Hg2ZnS3 (P-3m1)

This crystal was modelled from Hg2ZnTe3 (P-3m1; itself made from HgTe by substitution) by replacing Te by S.

How was it computed?
The geometry is from r2SCAN (our DFT code, 500 eV cutoff) under symmetry constraints. Single-point runs followed with the hybrid HSE06 (our DFT code). Values from PBEsol (GPAW) and the machine-learned potential PET-OMAD-S follow a separate relaxation.

Computing times, on virtual CPUs of a shared AMD EPYC server
Method | k-points | One run
r2SCAN (our DFT code) | 11×11×4 | 46 s on 1 CPU
r2SCAN (VASP) | 11×11×4 | not given
PBEsol (GPAW) | 11×11×4 | not given
MGGAC (VASP) | 11×11×4 | not given
rSCAN (GPAW) | 11×11×4 | not given
HISS (our DFT code) | 9×9×3 | 57 s on 4 CPUs
HSE06 (our DFT code) | 9×9×3 | 57 s on 4 CPUs
PET-OMAD-S | n/a | under 1 s on 1 CPU
One run is the wall time to compute the 6-atom cell from scratch, at fixed geometry with those k-points, plus any analysis of its bands, orbitals and charges, which differs between methods.

A machine-learned potential finds that this structure, once disturbed, distorts and gains at least 190 meV per atom. The formation energy's elemental references include the S8 molecule. HSE06 tends to make a metal's bands too wide and its moments too large, so a GGA is often nearer to measurement. The density of states is a broadened average over interpolated bands, and can be 20% or more from the value at the Fermi level itself.

Where are the atoms?
The crystal is trigonal, P-3m1 (No. 164), with a = 3.782 Å, c = 9.398 Å. Its sites are Zn 1b (0, 0, 1/2); S 1a (0, 0, 0), 2d (2/3, 1/3, 0.355); Hg 2d (1/3, 2/3, 0.174).

What is known of its stability?
At 0 K, PET-OMAD-S finds it unstable, with imaginary vibration at the zone centre (down to 101i cm⁻¹).

What does the calculation predict?
Property | r2SCAN | HSE06 | PBEsol | PET-OMAD-S
Formation energy (eV/atom) | −0.250 | n/a | −0.232 | −0.213
Volume per atom (Å³) | 19.40 | n/a | 18.84 | 18.70
Density of states at E_F (states/eV per atom) | 0.36 | 0.23 | 0.39 | n/a

It has no band gap in r2SCAN, and the states at the Fermi level are mainly S p. It has none in HISS or HSE06 either.